Tetragonal LiErAg2 from first principles

This crystal was built from GdAg (Pm-3m) by replacing 50% of the Gd by Li in an ordered pattern, then replacing Gd by Er.

Method
We optimised the atoms and lattice with plane-wave PBEsol in VASP, keeping the symmetry. We then ran r2SCAN (VASP) on the result. For comparison we relaxed it with the machine-learned potential SevenNet-0.

Computing times, on virtual CPUs of a shared Intel Xeon server
Method | k-points | One run
PBEsol (VASP) | 8×8×11 | 88 s on 8 CPUs
r2SCAN (VASP) | 8×8×11 | 11 min on 2 CPUs
SevenNet-0 | n/a | under 1 s on 1 CPU
One run is the wall time to compute the 4-atom cell from scratch, at fixed geometry with those k-points, plus any analysis of its bands, orbitals and charges, which differs between methods.

A machine-learned potential finds that this structure, once disturbed, distorts and gains at least 20 meV per atom. PBEsol: Without U the 4f levels lie too near the Fermi level. r2SCAN: Without U the 4f levels lie too near the Fermi level. The spins were started parallel, and another order may lie lower. A review of the runs doubts the spin moment per atom from LDA (Elk), as the run may have ended in a false, metastable or unconverged electronic or spin state.

Structure
data_LiErAg2
_symmetry_space_group_name_H-M 'P4/mmm'
_symmetry_Int_Tables_number 123
_cell_length_a 4.79
_cell_length_b 4.79
_cell_length_c 3.553
_cell_angle_alpha 90
_cell_angle_beta 90
_cell_angle_gamma 90
loop_
_atom_site_label
_atom_site_fract_x
_atom_site_fract_y
_atom_site_fract_z
Ag1 0 0.5 0.5
Li1 0 0 0
Er1 0.5 0.5 0

Properties
Property | Method and value
Formation energy (eV/atom) | PBEsol gives −0.182, SevenNet-0 gives −0.227
Spin moment per atom (μB) | PBEsol gives 0.61, r2SCAN gives 0.69
Volume per atom (Å³) | PBEsol gives 20.38, SevenNet-0 gives 21.00
Bulk modulus (GPa) | SevenNet-0 gives 52

It has no band gap in PBEsol, and the states at the Fermi level are mainly Er f. All-electron LDA in the program Elk disagrees on the spin moment per atom, giving 0.00 μB.

Stability
At 0 K, SevenNet-0 finds it unstable, with imaginary vibration in a supercell of 64 atoms (down to 37i cm⁻¹).